Crystal record: CoNi3SiV3 (Pm)

CoNi3SiV3 was built from CoNi3SiGe3 (Pm; itself made from NiGe by substitution) by replacing Ge by V.

How was it computed?
PBEsol: plane-wave DFT (VASP), gave the structure
MACE-MPA-0: machine-learned potential, relaxed for itself

Computing times, on virtual CPUs of a shared server
Method | k-points | One run
PBEsol (VASP) | 7×12×7 | 3.4 min on 12 CPUs
MACE-MPA-0 | n/a | under 1 s on 1 CPU
One run is the wall time to compute the 8-atom cell from scratch, at fixed geometry with those k-points, plus any analysis of its bands, orbitals and charges, which differs between methods.

The cell's proportions changed by 43% as it relaxed. The density of states is a broadened average over interpolated bands, and can be 20% or more from the value at the Fermi level itself. The spins were started parallel, and another order may lie lower.

What does the calculation predict?
Property | PBEsol | MACE-MPA-0
Formation energy (eV/atom) | −0.271 | −0.257
Spin moment per atom (μB) | 0.17 | n/a
Volume per atom (Å³) | 11.42 | 11.61
Bulk modulus (GPa) | n/a | 187
Density of states at E_F (states/eV per atom) | 1.09 | n/a

It has no band gap in PBEsol, and the states at the Fermi level are mainly V d and Ni d.

What is known of its stability?
At 0 K, MACE-MPA-0 finds no imaginary vibration in a supercell of 64 atoms.

Where are the atoms?
data_CoNi3SiV3
_symmetry_space_group_name_H-M 'Pm'
_symmetry_Int_Tables_number 6
_cell_length_a 4.561
_cell_length_b 4.027
_cell_length_c 4.978
_cell_angle_alpha 90
_cell_angle_beta 91.9
_cell_angle_gamma 90
loop_
_atom_site_label
_atom_site_fract_x
_atom_site_fract_y
_atom_site_fract_z
Si1 0.1389 0 0.3622
Co1 0.4181 0.5 0.3688
Ni1 0.55 0 0.6472
Ni2 0.0651 0 0.8631
Ni3 0.9227 0.5 0.1215
V1 0.6352 0 0.1457
V2 0.3934 0.5 0.886
V3 0.8765 0.5 0.6056